Computed properties of Ag2InNbO5 (P4mm)

The starting structure is that of Na2Hf2O5 (P4/mmm), with Hf replaced by equal parts of In and Nb and Na replaced by Ag in one ordered arrangement.

r2SCAN: meta-GGA DFT (VASP), gave the structure
PBE: plane-wave DFT (VASP), relaxed for itself
CHGNet 0.3.0: machine-learned potential, relaxed for itself
PBEsol: plane-wave DFT (Quantum ESPRESSO), at the r2SCAN geometry

Computing times, on virtual CPUs of a shared server
Method | k-points | One run
r2SCAN (VASP) | 8×8×4 | not given
r2SCAN (GPAW) | 8×8×4 | 3.9 min on 8 CPUs
PBE (VASP) | 8×8×4 | not given
PBEsol (Quantum ESPRESSO) | 8×8×4 | not given
r2SCAN+rVV10 (VASP) | 8×8×4 | not given
CHGNet 0.3.0 | n/a | under 1 s on 1 CPU
One run is the wall time to compute the 9-atom cell from scratch, at fixed geometry with those k-points, plus any analysis of its bands, orbitals and charges, which differs between methods.

A machine-learned potential finds that this structure, once disturbed, distorts and gains at least 123 meV per atom.

The crystal is tetragonal (P4mm). Its primitive cell in POSCAR format:
Ag2InNbO5
1.0
3.9869 0 0
0 3.9869 0
0 0 8.171
O Nb Ag In
5 1 2 1
Direct
0.5 0 0.2131
0.5 0 0.7959
0.5 0.5 0.5337
0 0.5 0.2131
0 0.5 0.7959
0.5 0.5 0.7523
0 0 0.0232
0 0 0.4116
0.5 0.5 0.2613

Nb has 5 O at 1.79 to 2.03 Å.

At 0 K, CHGNet 0.3.0 finds it unstable, with imaginary vibration at the zone centre (down to 136i cm⁻¹).

Band gap (eV): r2SCAN gives 0.22, PBE gives 0.00, PBEsol gives 0.00
Formation energy (eV/atom): r2SCAN gives −1.453, PBE gives −1.252
Volume per atom (Å³): r2SCAN gives 14.43, PBE gives 14.99, CHGNet 0.3.0 gives 15.05